Relaxed structures: MgSb2

The crystal structure of MgSb2 was changed from P21/m to Cmcm or Amm2. The composition was held, and the atoms and the lattice relaxed within each structure's symmetry.

MgSb2 (I4/mmm), unstable to distortion according to a learned potential, relaxed in PBEsol (VASP):
{"group": "I4/mmm", "cell": {"a": 3.773, "c": 10.18}, "sites": [["Mg", "2b", 0, 0, 0.5], ["Sb", "4e", 0, 0, 0.1604]]}

MgSb2 (Amm2), unstable to distortion according to a learned potential, relaxed in PBEsol (VASP):
{"group": "Amm2", "cell": {"a": 4.249, "b": 4.072, "c": 17.839}, "sites": [["Mg", "2b", 0.5, 0, 0.1495], ["Mg", "2b", 0.5, 0, 0.8171], ["Sb", "2a", 0, 0, 0.0036], ["Sb", "2a", 0, 0, 0.2813], ["Sb", "2a", 0, 0, 0.6391], ["Sb", "2b", 0.5, 0, 0.4427]]}
